Tetragonal Pd5SnSe2 from first principles

The starting structure is a calculated one from the Alexandria database (agm005980012).

The geometry is from r2SCAN+D3(BJ) (our DFT code, 500 eV cutoff) under symmetry constraints. Single-point runs followed with the hybrid HSE06+D3(BJ) (our DFT code) and the hybrid HSEsol (our DFT code). Values from rVV10 (our DFT code) follow a separate relaxation.

Computing times, on virtual CPUs of a shared AMD EPYC server
Method | k-points | One run
r2SCAN+D3(BJ) (our DFT code) | 9×9×9 | 78 s on 1 CPU
r2SCAN+D3(BJ) (VASP) | 9×9×9 | not given
rVV10 (our DFT code) | 9×9×9 | 58 s on 1 CPU
r2SCAN (our DFT code) | 9×9×9 | 59 s on 1 CPU
HSE06+D3(BJ) (our DFT code) | 9×9×9 | 46 s on 16 CPUs
HSEsol (our DFT code) | 9×9×9 | 43 s on 16 CPUs
One run is the wall time to compute the 8-atom cell from scratch, at fixed geometry with those k-points, plus any analysis of its bands, orbitals and charges, which differs between methods.

HSE06+D3(BJ) tends to make a metal's bands too wide and its moments too large, so a GGA is often nearer to measurement. HSEsol tends to make a metal's bands too wide and its moments too large, so a GGA is often nearer to measurement. HSEsol is HSE06's screened hybrid on PBEsol in place of PBE. The density of states is a broadened average over interpolated bands, and can be 20% or more from the value at the Fermi level itself.

The crystal is tetragonal (I4/mmm). Its primitive cell in extended XYZ format, in Å:
8
Lattice="0 -3.9766 0 -3.9766 0 0 1.9883 -1.9883 -9.0241" pbc="T T T"
Se -1.988 -1.988 -5.53
Se 0 -3.977 -3.494
Pd 0 0 0
Pd -1.988 -3.977 -7.038
Pd 0 -1.988 -1.986
Pd 0 -1.988 -7.038
Pd -1.988 -3.977 -1.986
Sn -1.988 -1.988 0

At 0 K, rVV10 finds no imaginary vibration at the zone centre.

Property | Method and value
Formation energy (eV/atom) | r2SCAN+D3(BJ) gives −0.419, rVV10 gives −0.348
Volume per atom (Å³) | r2SCAN+D3(BJ) gives 17.84, rVV10 gives 18.99
Bulk modulus (GPa) | rVV10 gives 60
Density of states at E_F (states/eV per atom) | r2SCAN+D3(BJ) gives 0.41, HSE06+D3(BJ) gives 0.33, rVV10 gives 0.46, HSEsol gives 0.33
Shear modulus (GPa) | rVV10 gives 30
Highest phonon at Γ (cm⁻¹) | rVV10 gives 205

It has no band gap in r2SCAN+D3(BJ), and the states at the Fermi level are mainly Pd d and Se p. It has none in HSE06+D3(BJ) or HSEsol either.